Relaxed structures: YAs

A uniaxial stress strained YAs along [001]. Positive strain is tensile. The atoms and the rest of the lattice relaxed, so that the only stress is the imposed one.

YAs (Fm-3m), -0.75% uniaxial strain along [001], relaxed in PBEsol (GPAW):
{"group": "I4/mmm", "cell": {"a": 4.066, "c": 5.703}, "sites": [["As", "2b", 0, 0, 0.5], ["Y", "2a", 0, 0, 0]]}

YAs (Fm-3m), -1.5% uniaxial strain along [001], relaxed in PBEsol (GPAW):
{"group": "I4/mmm", "cell": {"a": 4.069, "c": 5.659}, "sites": [["As", "2b", 0, 0, 0.5], ["Y", "2a", 0, 0, 0]]}

YAs (Fm-3m), -2.25% uniaxial strain along [001], relaxed in PBEsol (GPAW):
{"group": "I4/mmm", "cell": {"a": 4.073, "c": 5.616}, "sites": [["As", "2b", 0, 0, 0.5], ["Y", "2a", 0, 0, 0]]}

YAs (Fm-3m), -2.25% uniaxial strain along [001], other dimensions held, relaxed in PBEsol (GPAW):
{"group": "I4/mmm", "cell": {"a": 4.063, "c": 5.616}, "sites": [["As", "2b", 0, 0, 0.5], ["Y", "2a", 0, 0, 0]]}
